Computed properties of PtO2F (C2221)

This crystal was derived from NiO2F (C2221) by replacing Ni by Pt.

Our DFT code relaxed the cell in r2SCAN, with our DFT code's soft PAW datasets, plane waves to 500 eV, Gaussian smearing of 0.1 eV. A copy was also relaxed with PBEsol (our DFT code).

Computing times, on virtual CPUs of a shared AMD EPYC server
Method | k-points | One run
r2SCAN (our DFT code) | 10×10×8 | 2.4 min on 1 CPU
PBEsol (our DFT code) | 10×10×8 | 82 s on 1 CPU
TM (VASP) | 10×10×8 | not given
r2SCAN (our DFT code, second run) | 10×10×8 | 1.9 min on 2 CPUs
One run is the wall time to compute the 8-atom cell from scratch, at fixed geometry with those k-points, plus any analysis of its bands, orbitals and charges, which differs between methods.

A machine-learned potential finds that this structure, once disturbed, distorts and gains at least 17 meV per atom. Relaxed with PBEsol (GPAW) in place of PBEsol (our DFT code), this cell has proportions that differ by 9%, so its geometry is uncertain. The density of states is a broadened average over interpolated bands, and can be 20% or more from the value at the Fermi level itself.

The crystal is orthorhombic (C2221). Its primitive cell in fractional coordinates:
a, b, c = 4.552, 4.552, 5.221 Å; α, β, γ = 90°, 90°, 90.18°
O 0.6903 0.4857 0.4776
O 0.3097 0.5143 0.9776
O 0.4857 0.6903 0.5224
O 0.5143 0.3097 0.0224
F 0.1116 0.1116 0.5
F 0.8884 0.8884 0
Pt 0.7814 0.2186 0.75
Pt 0.2186 0.7814 0.25

At 0 K, r2SCAN finds no imaginary vibration at the zone centre.

Property | Method and value
Formation energy (eV/atom) | r2SCAN gives −0.392, PBEsol gives −0.353
Volume per atom (Å³) | r2SCAN gives 13.52, PBEsol gives 13.63
Bulk modulus (GPa) | PBEsol gives 19
Density of states at E_F (states/eV per atom) | r2SCAN gives 0.72, PBEsol gives 0.72

It has no band gap in r2SCAN, and the states at the Fermi level are mainly O p and Pt d. In GPAW, PBEsol gives a volume per atom of 12.34 Å³ (while in our DFT code it gives 13.63 Å³) and a density of states at E_F of 0.63 states/eV per atom (while in our DFT code it gives 0.72 states/eV per atom). Local-orbital vdW-DF-C09 in the program SIESTA disagrees on the formation energy, giving −0.629 eV/atom. The hybrid HSE06 in our DFT code has no result, as it relaxes the crystal to another structure. The hybrid HSE06 in the program VASP has no result, as it failed a test of convergence.